Orthorhombic Ag2CdPbSSe3 from first principles

Ag2CdPbSSe3 was built from Ag2CdSnSSe3 (Cm) by rearranging the Cd and Sn atoms into a pattern of space group Amm2, then replacing Sn by Pb.

How was it computed?
We optimised the atoms and lattice with plane-wave r2SCAN in VASP, keeping the symmetry. For comparison we relaxed it with PBEsol (VASP) and the machine-learned potential MACE-MPA-0.

Computing times, on virtual CPUs of a shared AMD EPYC server
Method | k-points | One run
r2SCAN (VASP) | 5×5×4 | not given
r2SCAN (GPAW) | 5×5×4 | 43 min on 8 CPUs
PBEsol (VASP) | 5×5×4 | not given
MS0 (VASP) | 5×5×4 | not given
HSE06 (VASP) | 3×3×2 | not given
MACE-MPA-0 | n/a | under 1 s on 1 CPU
One run is the wall time to compute the 16-atom cell from scratch, at fixed geometry with those k-points, plus any analysis of its bands, orbitals and charges, which differs between methods.

The formation energy's elemental references include the S8 molecule. The density of states is a broadened average over interpolated bands, and can be 20% or more from the value at the Fermi level itself.

Where are the atoms?
data_Ag2CdPbSSe3
_symmetry_space_group_name_H-M 'Amm2'
_symmetry_Int_Tables_number 38
_cell_length_a 8.682
_cell_length_b 8.602
_cell_length_c 11.979
_cell_angle_alpha 90
_cell_angle_beta 90
_cell_angle_gamma 90
loop_
_atom_site_label
_atom_site_fract_x
_atom_site_fract_y
_atom_site_fract_z
S1 0 0 0.1202
S2 0.5 0 0.6169
Se1 0.5 0 0.1144
Se2 0 0 0.6083
Se3 0.2499 0.2396 0.3756
Ag1 0.5 0.2577 0.0001
Ag2 0 0.2675 0.4979
Cd1 0.2452 0 0.2297
Pb1 0.2534 0 0.751

What does the calculation predict?
Property | Method and value
Formation energy (eV/atom) | r2SCAN gives −0.297, PBEsol gives −0.182, MACE-MPA-0 gives −0.236
Volume per atom (Å³) | r2SCAN gives 27.96, PBEsol gives 27.09, MACE-MPA-0 gives 28.78
Bulk modulus (GPa) | MACE-MPA-0 gives 41
Density of states within 0.4 eV of E_F (states/eV per atom) | r2SCAN gives 0.45, PBEsol gives 0.47

It has no band gap in r2SCAN, and the states at the Fermi level are mainly Se p and Ag d.

What is known of its stability?
At 0 K, MACE-MPA-0 finds no imaginary vibration at the zone centre.